Relaxed structures: YSc2In2N5

Biaxial strain was applied to YSc2In2N5 in the (001) plane. Positive strain is tensile. Indices refer to the conventional cell of the ordered crystal (Cm). The atoms and the rest of the lattice relaxed, so that the only stress is the imposed one.

YSc2In2N5 (Cm), -1% biaxial strain in the (001) plane, relaxed in PBEsol (VASP):
{"group": "Cm", "cell": {"a": 10.715, "b": 3.246, "c": 7.989, "beta": 118.28}, "sites": [["In", "2a", 0.0035, 0, 0.0108], ["In", "2a", 0.2012, 0, 0.7994], ["N", "2a", 0.1052, 0.5, 0.909], ["N", "2a", 0.2021, 0, 0.302], ["N", "2a", 0.2928, 0.5, 0.6954], ["N", "2a", 0.4001, 0, 0.1094], ["N", "2a", 0.4965, 0.5, 0.4804], ["Sc", "2a", 0.0964, 0.5, 0.3923], ["Sc", "2a", 0.3004, 0.5, 0.1985], ["Y", "2a", 0.4018, 0, 0.6027]]}

YSc2In2N5 (Cm), +1% biaxial strain in the (001) plane, relaxed in PBEsol (VASP):
{"group": "Cm", "cell": {"a": 10.931, "b": 3.311, "c": 7.955, "beta": 119.42}, "sites": [["In", "2a", 0.0031, 0, 0.0096], ["In", "2a", 0.2006, 0, 0.7979], ["N", "2a", 0.1061, 0.5, 0.9094], ["N", "2a", 0.2005, 0, 0.3017], ["N", "2a", 0.2951, 0.5, 0.6971], ["N", "2a", 0.3991, 0, 0.1097], ["N", "2a", 0.4976, 0.5, 0.4828], ["Sc", "2a", 0.0962, 0.5, 0.3927], ["Sc", "2a", 0.3003, 0.5, 0.1965], ["Y", "2a", 0.4014, 0, 0.6027]]}

YSc2In2N5 (Cm), +2% biaxial strain in the (001) plane, relaxed in PBEsol (VASP):
{"group": "Cm", "cell": {"a": 11.039, "b": 3.344, "c": 7.948, "beta": 120.05}, "sites": [["In", "2a", 0.2996, 0.5, 0.2026], ["In", "2a", 0.4969, 0.5, 0.9912], ["N", "2a", 0.002, 0, 0.5161], ["N", "2a", 0.1017, 0.5, 0.8901], ["N", "2a", 0.2038, 0, 0.3021], ["N", "2a", 0.3006, 0.5, 0.6983], ["N", "2a", 0.3935, 0, 0.0904], ["Sc", "2a", 0.1994, 0, 0.8045], ["Sc", "2a", 0.4038, 0, 0.6072], ["Y", "2a", 0.0987, 0.5, 0.3974]]}

YSc2In2N5 (Cm), +2% biaxial strain in the (001) plane, other dimensions held, relaxed in PBEsol (VASP):
{"group": "Cm", "cell": {"a": 11.039, "b": 3.344, "c": 8.006, "beta": 119.31}, "sites": [["In", "2a", 0.299, 0.5, 0.202], ["In", "2a", 0.4961, 0.5, 0.9899], ["N", "2a", 0.0029, 0, 0.5175], ["N", "2a", 0.1006, 0.5, 0.8897], ["N", "2a", 0.2047, 0, 0.3027], ["N", "2a", 0.2997, 0.5, 0.6983], ["N", "2a", 0.3937, 0, 0.0908], ["Sc", "2a", 0.1996, 0, 0.8038], ["Sc", "2a", 0.4046, 0, 0.6078], ["Y", "2a", 0.0991, 0.5, 0.3976]]}
